Relaxed structures: GeSc2Se2Te2

A uniaxial stress strained GeSc2Se2Te2 along [001]. Positive strain is tensile. Indices refer to the conventional cell of the ordered crystal (Imm2). The atoms and the rest of the lattice relaxed, so that the only stress is the imposed one.

GeSc2Se2Te2 (Imm2), -1.2% uniaxial strain along [001], relaxed in PBE (VASP):
{"group": "Imm2", "cell": {"a": 5.706, "b": 5.796, "c": 11.217}, "sites": [["Ge", "2a", 0, 0, 0.0131], ["Sc", "2a", 0, 0, 0.4881], ["Sc", "2b", 0, 0.5, 0.7416], ["Se", "2a", 0, 0, 0.2545], ["Se", "2b", 0, 0.5, 0.5037], ["Te", "2a", 0, 0, 0.7465], ["Te", "2b", 0, 0.5, 0.0026]]}

GeSc2Se2Te2 (Imm2), -2.4% uniaxial strain along [001], relaxed in PBE (VASP):
{"group": "Imm2", "cell": {"a": 5.715, "b": 5.803, "c": 11.081}, "sites": [["Ge", "2a", 0, 0, 0.0119], ["Sc", "2a", 0, 0, 0.4883], ["Sc", "2b", 0, 0.5, 0.7417], ["Se", "2a", 0, 0, 0.2541], ["Se", "2b", 0, 0.5, 0.5019], ["Te", "2a", 0, 0, 0.7472], ["Te", "2b", 0, 0.5, 0.0048]]}

GeSc2Se2Te2 (Imm2), -3.6% uniaxial strain along [001], relaxed in PBE (VASP):
{"group": "Imm2", "cell": {"a": 5.725, "b": 5.809, "c": 10.944}, "sites": [["Ge", "2a", 0, 0, 0.0112], ["Sc", "2a", 0, 0, 0.4886], ["Sc", "2b", 0, 0.5, 0.7418], ["Se", "2a", 0, 0, 0.2537], ["Se", "2b", 0, 0.5, 0.5], ["Te", "2a", 0, 0, 0.7478], ["Te", "2b", 0, 0.5, 0.0069]]}

GeSc2Se2Te2 (Imm2), -3.6% uniaxial strain along [001], other dimensions held, relaxed in PBE (VASP):
{"group": "Imm2", "cell": {"a": 5.702, "b": 5.786, "c": 10.944}, "sites": [["Ge", "2a", 0, 0, 0.0111], ["Sc", "2a", 0, 0, 0.4885], ["Sc", "2b", 0, 0.5, 0.7419], ["Se", "2a", 0, 0, 0.2536], ["Se", "2b", 0, 0.5, 0.4998], ["Te", "2a", 0, 0, 0.7479], ["Te", "2b", 0, 0.5, 0.0072]]}
